Crystal record: MoPd5Te (P4/mmm)

MoPd5Te was modelled from CrPd5Te (P4/mmm) by replacing Cr by Mo.

VASP relaxed the cell in r2SCAN, with PBE PAW potentials (Mo_sv, Pd, Te), a 500 eV cutoff, Gaussian smearing of 0.1 eV. A copy was also relaxed with PBEsol (VASP) and the machine-learned potential MACE-MPA-0.

Computing times, on virtual CPUs of a shared Intel Xeon server
Method | k-points | One run
r2SCAN (VASP) | 6×6×6 | 2.3 min on 8 CPUs
PBEsol (VASP) | 6×6×6 | 2 min on 4 CPUs
TM (VASP) | 6×6×6 | 3.4 min on 4 CPUs
HSE06 (VASP) | 3×3×3 | 18 min on 16 CPUs
MACE-MPA-0 | n/a | under 1 s on 1 CPU
One run is the wall time to compute the 14-atom cell from scratch, at fixed geometry with those k-points, plus any analysis of its bands, orbitals and charges, which differs between methods.

The density of states is a broadened average over interpolated bands, and can be 20% or more from the value at the Fermi level itself.

The crystal is tetragonal (P4/mmm). Its 14-atom cell in extended XYZ format, in Å:
14
Lattice="-3.9001 -3.9001 0 -3.9001 3.9001 0 -3.9001 0 -7.9373" pbc="T T T"
Mo 0 0 0
Mo -3.9 0 0
Pd -1.95 -1.95 0
Pd -7.8 -1.95 -5.995
Pd -3.9 1.95 -1.942
Pd -9.75 0 -5.995
Pd -1.95 0 -1.942
Pd -1.95 1.95 0
Pd -7.8 1.95 -5.995
Pd -3.9 -1.95 -1.942
Pd -5.85 0 -5.995
Pd -5.85 0 -1.942
Te -5.85 -1.95 -3.969
Te -5.85 1.95 -3.969

At 0 K, MACE-MPA-0 finds no imaginary vibration in a supercell of 56 atoms.

Method | Formation energy (eV/atom) | Volume per atom (Å³) | Bulk modulus (GPa) | Density of states within 0.4 eV of E_F (states/eV per atom)
r2SCAN | −0.062 | 17.25 | n/a | 0.89
PBEsol | −0.093 | 16.78 | n/a | 0.89
MACE-MPA-0 | −0.109 | 17.20 | 114 | n/a

It has no band gap in r2SCAN, and the states at the Fermi level are mainly Pd d and Mo d.